Computed properties of SrPtSb2 (Cmmm)

This crystal was derived from SrPtAs2 (P2/m) by replacing As by Sb.

How was it computed?
PBEsol: plane-wave DFT (our DFT code), gave the structure
HSE06: hybrid DFT (our DFT code), relaxed for itself
PET-OMAD-S: machine-learned potential, relaxed for itself
r2SCAN: meta-GGA DFT (our DFT code), relaxed for itself

Computing times, on virtual CPUs of a shared AMD EPYC server
Method | k-points | One run
PBEsol (our DFT code) | 7×9×7 | 40 s on 1 CPU
r2SCAN (our DFT code) | 7×9×7 | 49 s on 1 CPU
OFR2 (VASP) | 7×9×7 | not given
HSE06 (our DFT code) | 6×7×6 | 66 s on 2 CPUs
HISS (our DFT code) | 6×7×6 | 95 s on 2 CPUs
PET-OMAD-S | n/a | under 1 s on 1 CPU
One run is the wall time to compute the 4-atom cell from scratch, at fixed geometry with those k-points, plus any analysis of its bands, orbitals and charges, which differs between methods.

HSE06 tends to make a metal's bands too wide and its moments too large, so a GGA is often nearer to measurement. The density of states is a broadened average over interpolated bands, and can be 20% or more from the value at the Fermi level itself.

What does the calculation predict?
Property | Method and value
Formation energy (eV/atom) | PBEsol gives −0.727, HSE06 gives −0.855, PET-OMAD-S gives −0.721, r2SCAN gives −0.835
Volume per atom (Å³) | PBEsol gives 26.61, HSE06 gives 27.21, PET-OMAD-S gives 26.80, r2SCAN gives 27.41
Bulk modulus (GPa) | PBEsol gives 62, HSE06 gives 58, PET-OMAD-S gives 58
Density of states at E_F (states/eV per atom) | PBEsol gives 0.20, HSE06 gives 0.13, r2SCAN gives 0.16
Shear modulus (GPa) | PBEsol gives 23, HSE06 gives 25, PET-OMAD-S gives 23
Debye temperature from elasticity (K) | PBEsol gives 189, HSE06 gives 194, PET-OMAD-S gives 188

It has no band gap in PBEsol, and the states at the Fermi level are mainly Sb p. It has none in HSE06 or HISS either.

What is known of its stability?
At 0 K, PBEsol finds no imaginary vibration at the zone centre, though r2SCAN finds a vibration that is very soft or unstable.

Where are the atoms?
data_SrPtSb2
_symmetry_space_group_name_H-M 'Cmmm'
_symmetry_Int_Tables_number 65
_cell_length_a 6.093
_cell_length_b 8.266
_cell_length_c 4.228
_cell_angle_alpha 90
_cell_angle_beta 90
_cell_angle_gamma 90
loop_
_atom_site_label
_atom_site_fract_x
_atom_site_fract_y
_atom_site_fract_z
Sb1 0 0.3054 0.5
Sr1 0 0 0
Pt1 0 0.5 0